Relaxed structures: AuNiSe2

Hydrostatic pressure was applied to AuNiSe2. The atoms and the lattice relaxed at each pressure.

AuNiSe2 (Amm2), unstable to distortion according to a learned potential, relaxed in LAK (VASP):
{"group": "Amm2", "cell": {"a": 17.823, "b": 4.165, "c": 7.374}, "sites": [["Au", "2a", 0, 0, 0.4313], ["Au", "4c", 0.1522, 0, 0.6551], ["Ni", "2b", 0.5, 0, 0.5676], ["Ni", "4c", 0.3793, 0, 0.3501], ["Se", "2a", 0, 0, 0.7593], ["Se", "2b", 0.5, 0, 0.229], ["Se", "4c", 0.2038, 0, 0.9929], ["Se", "4c", 0.3387, 0, 0.0083]]}

AuNiSe2 (Amm2), unstable to distortion according to a learned potential, relaxed in PBE (SIESTA) (doubtful: it relaxed to a cell whose proportions differ from the given one's by over 8%):
{"group": "Amm2", "cell": {"a": 17.531, "b": 3.838, "c": 7.875}, "sites": [["Au", "2a", 0, 0, 0.4836], ["Au", "4c", 0.146, 0, 0.6716], ["Ni", "2b", 0.5, 0, 0.533], ["Ni", "4c", 0.382, 0, 0.3445], ["Se", "2a", 0, 0, 0.7888], ["Se", "2b", 0.5, 0, 0.2104], ["Se", "4c", 0.2009, 0, 0.9796], ["Se", "4c", 0.3456, 0, 0.9964]]}

AuNiSe2 (Amm2), at 1.5 GPa, relaxed in PBEsol (VASP):
{"group": "Amm2", "cell": {"a": 16.99, "b": 3.831, "c": 7.464}, "sites": [["Au", "2a", 0, 0, 0.4855], ["Au", "4c", 0.1477, 0, 0.6703], ["Ni", "2b", 0.5, 0, 0.5344], ["Ni", "4c", 0.3745, 0, 0.3308], ["Se", "2a", 0, 0, 0.7975], ["Se", "2b", 0.5, 0, 0.2137], ["Se", "4c", 0.2011, 0, 0.9852], ["Se", "4c", 0.3447, 0, 0.9982]]}

AuNiSe2 (Amm2), at 1.5 GPa, relaxed in PBE (SIESTA):
{"group": "Amm2", "cell": {"a": 17.434, "b": 3.77, "c": 7.839}, "sites": [["Au", "2a", 0, 0, 0.493], ["Au", "4c", 0.1459, 0, 0.6796], ["Ni", "2b", 0.5, 0, 0.5243], ["Ni", "4c", 0.3784, 0, 0.3297], ["Se", "2a", 0, 0, 0.7964], ["Se", "2b", 0.5, 0, 0.2085], ["Se", "4c", 0.2015, 0, 0.9851], ["Se", "4c", 0.3468, 0, 0.9946]]}

AuNiSe2 (Amm2), at 3 GPa, relaxed in PBEsol (VASP):
{"group": "Amm2", "cell": {"a": 16.874, "b": 3.761, "c": 7.505}, "sites": [["Au", "2a", 0, 0, 0.4917], ["Au", "4c", 0.1479, 0, 0.6743], ["Ni", "2b", 0.5, 0, 0.5297], ["Ni", "4c", 0.3733, 0, 0.3256], ["Se", "2a", 0, 0, 0.8003], ["Se", "2b", 0.5, 0, 0.2124], ["Se", "4c", 0.2013, 0, 0.9854], ["Se", "4c", 0.3456, 0, 0.9976]]}

AuNiSe2 (Amm2), at 3 GPa, relaxed in PBE (SIESTA):
{"group": "Amm2", "cell": {"a": 17.318, "b": 3.69, "c": 7.874}, "sites": [["Au", "2a", 0, 0, 0.5], ["Au", "4c", 0.146, 0, 0.6836], ["Ni", "2b", 0.5, 0, 0.5189], ["Ni", "4c", 0.3767, 0, 0.3226], ["Se", "2a", 0, 0, 0.8003], ["Se", "2b", 0.5, 0, 0.2076], ["Se", "4c", 0.2015, 0, 0.9855], ["Se", "4c", 0.3473, 0, 0.9949]]}

AuNiSe2 (Amm2), at 4.5 GPa, relaxed in PBEsol (VASP):
{"group": "Amm2", "cell": {"a": 16.762, "b": 3.678, "c": 7.569}, "sites": [["Au", "2a", 0, 0, 0.4989], ["Au", "4c", 0.148, 0, 0.6787], ["Ni", "2b", 0.5, 0, 0.5243], ["Ni", "4c", 0.3722, 0, 0.3202], ["Se", "2a", 0, 0, 0.8032], ["Se", "2b", 0.5, 0, 0.2111], ["Se", "4c", 0.2015, 0, 0.9851], ["Se", "4c", 0.3466, 0, 0.9973]]}

AuNiSe2 (Amm2), at 4.5 GPa, relaxed in PBE (SIESTA):
{"group": "Amm2", "cell": {"a": 17.213, "b": 3.59, "c": 7.945}, "sites": [["Au", "2a", 0, 0, 0.5113], ["Au", "4c", 0.1461, 0, 0.6901], ["Ni", "2b", 0.5, 0, 0.5108], ["Ni", "4c", 0.3749, 0, 0.3129], ["Se", "2a", 0, 0, 0.8074], ["Se", "2b", 0.5, 0, 0.2042], ["Se", "4c", 0.2016, 0, 0.9872], ["Se", "4c", 0.3481, 0, 0.993]]}

AuNiSe2 (Amm2), at 6 GPa, relaxed in PBEsol (VASP):
{"group": "Amm2", "cell": {"a": 16.652, "b": 3.6, "c": 7.63}, "sites": [["Au", "2a", 0, 0, 0.506], ["Au", "4c", 0.1482, 0, 0.683], ["Ni", "2b", 0.5, 0, 0.5191], ["Ni", "4c", 0.371, 0, 0.3144], ["Se", "2a", 0, 0, 0.8066], ["Se", "2b", 0.5, 0, 0.2095], ["Se", "4c", 0.2018, 0, 0.9852], ["Se", "4c", 0.3475, 0, 0.9967]]}

AuNiSe2 (Amm2), at 6 GPa, relaxed in LAK (VASP) (doubtful: it relaxed to a cell whose proportions differ from the given one's by over 8%):
{"group": "Amm2", "cell": {"a": 17.237, "b": 3.949, "c": 7.39}, "sites": [["Au", "2a", 0, 0, 0.4679], ["Au", "4c", 0.1492, 0, 0.6731], ["Ni", "2b", 0.5, 0, 0.5473], ["Ni", "4c", 0.3722, 0, 0.324], ["Se", "2a", 0, 0, 0.7862], ["Se", "2b", 0.5, 0, 0.2227], ["Se", "4c", 0.2038, 0, 0.9946], ["Se", "4c", 0.3416, 0, 0.9963]]}

AuNiSe2 (Amm2), at 6 GPa, relaxed in PBE (SIESTA) (doubtful: it relaxed to a cell whose proportions differ from the given one's by over 8%):
{"group": "Amm2", "cell": {"a": 17.121, "b": 3.464, "c": 8.059}, "sites": [["Au", "2a", 0, 0, 0.5195], ["Au", "4c", 0.1462, 0, 0.694], ["Ni", "2b", 0.5, 0, 0.5039], ["Ni", "4c", 0.3737, 0, 0.3071], ["Se", "2a", 0, 0, 0.8105], ["Se", "2b", 0.5, 0, 0.2029], ["Se", "4c", 0.202, 0, 0.9854], ["Se", "4c", 0.3493, 0, 0.995]]}
